Crystal record: La2CuAsS5 (Ima2)

La2CuAsS5 was modelled from La2CuSbS5 (Ima2) by replacing Sb by As.

Structure relaxed by HSE06 in our DFT code. Relaxed separately: r2SCAN (our DFT code) and the machine-learned potential PET-OMat-S.

Computing times, on virtual CPUs of a shared Intel Xeon server
Method | k-points | One run
HSE06 (our DFT code) | 2×2×2 | 3.8 min on 1 CPU
r2SCAN (our DFT code) | 4×4×4 | 5 min on 2 CPUs
HISS (our DFT code) | 2×2×2 | 5 min on 2 CPUs
G0W0@PBE (VASP) | 2×2×2 | not given
PET-OMat-S | n/a | under 1 s on 1 CPU
One run is the wall time to compute the 18-atom cell from scratch, at fixed geometry with those k-points, plus any analysis of its bands, orbitals and charges, which differs between methods. Semilocal runs correct the energies, forces and stresses of HSE06 (our DFT code) and HISS (our DFT code) for a coarse k-mesh, and a single run's time leaves them out.

A machine-learned potential finds that this structure, once disturbed, distorts and gains at least 7 meV per atom. The formation energy's elemental references include the S8 molecule. The HSE06 k-mesh is coarse, which can put its gap about 0.05 eV off.

The crystal is orthorhombic (Ima2). Its primitive cell in extended XYZ format, in Å:
18
Lattice="-6.5397 3.7668 3.8581 6.5397 -3.7668 3.8581 6.5397 3.7668 -3.8581" pbc="T T T"
S 9.81 -0.081 0.103
S 3.27 0.081 0.103
S 1.401 2.524 1.346
S -1.401 5.01 1.346
S 5.139 2.524 1.346
S 1.401 1.243 5.204
S 7.906 2.323 -1.292
S -1.366 1.444 2.566
S 5.173 -1.444 2.566
S 7.906 1.444 2.566
Cu 0 0 3.563
Cu 6.54 0 3.563
As 3.27 2.43 -1.916
As 3.27 1.337 1.942
La 0 0 0.049
La 6.54 0 0.049
La 3.27 -0.992 4.701
La 3.27 4.759 0.843

As has 3 S at 2.23 to 2.29 Å.

At 0 K, HSE06 finds it unstable, with imaginary vibration at the zone centre (down to 32i cm⁻¹), though PBEsol in our DFT code finds no imaginary vibration at the zone centre.

Method | Band gap (eV) | Formation energy (eV/atom) | Volume per atom (Å³) | Highest TO phonon at Γ (cm⁻¹)
HSE06 | 2.36 | −1.466 | 21.12 | 396
r2SCAN | 1.61 | −1.529 | 21.25 | 382
PET-OMat-S | n/a | −1.291 | 21.30 | 366

In HSE06 the gap is indirect.